Relaxed structures: HfWSe4

In HfWSe4, every Hf atom was replaced by Ti, Zr or Sn. Each began in the structure of HfWSe4, and the atoms and the lattice relaxed within its symmetry.

TiWSe4 (P2/m), unstable to distortion according to a learned potential, relaxed in rVV10:
{"group": "P2/m", "cell": {"a": 6.011, "b": 3.475, "c": 6.261, "beta": 90.03}, "sites": [["Se", "2m", 0.3327, 0, 0.7386], ["Se", "2n", 0.1657, 0.5, 0.2587], ["Ti", "1a", 0, 0, 0], ["W", "1e", 0.5, 0.5, 0]]}

ZrWSe4 (P2/m), unstable to distortion according to a learned potential, relaxed in r2SCAN+rVV10:
{"group": "P2/m", "cell": {"a": 6.143, "b": 3.541, "c": 6.226, "beta": 90.1}, "sites": [["Se", "2m", 0.3464, 0, 0.2576], ["Se", "2n", 0.1784, 0.5, 0.7344], ["W", "1e", 0.5, 0.5, 0], ["Zr", "1a", 0, 0, 0]]}

SnWSe4 (P2/m), unstable to distortion according to a learned potential, relaxed in r2SCAN+rVV10:
{"group": "P2/m", "cell": {"a": 5.924, "b": 3.595, "c": 6.808, "beta": 92.51}, "sites": [["Se", "2m", 0.2509, 0, 0.3513], ["Se", "2n", 0.258, 0.5, 0.8005], ["Sn", "1a", 0, 0, 0], ["W", "1f", 0, 0.5, 0.5]]}

SnWSe4 (P2/m), unstable to distortion according to a learned potential, relaxed in rVV10:
{"group": "P2/m", "cell": {"a": 5.865, "b": 3.66, "c": 7.015, "beta": 92.96}, "sites": [["Se", "2m", 0.2569, 0, 0.3549], ["Se", "2n", 0.2677, 0.5, 0.7956], ["Sn", "1a", 0, 0, 0], ["W", "1f", 0, 0.5, 0.5]]}

TiWSe4 (P2/m), held on the lattice of HfWSe4, relaxed in r2SCAN+rVV10:
{"group": "P2/m", "cell": {"a": 6.128, "b": 3.529, "c": 6.23, "beta": 90.12}, "sites": [["Se", "2m", 0.3354, 0, 0.251], ["Se", "2n", 0.1673, 0.5, 0.7514], ["Ti", "1a", 0, 0, 0], ["W", "1e", 0.5, 0.5, 0]]}

TiWSe4 (P2/m), held on the lattice of HfWSe4, relaxed in rVV10:
{"group": "P2/m", "cell": {"a": 6.21, "b": 3.579, "c": 6.253, "beta": 90.08}, "sites": [["Se", "2m", 0.3346, 0, 0.2552], ["Se", "2n", 0.1667, 0.5, 0.7478], ["Ti", "1a", 0, 0, 0], ["W", "1e", 0.5, 0.5, 0]]}
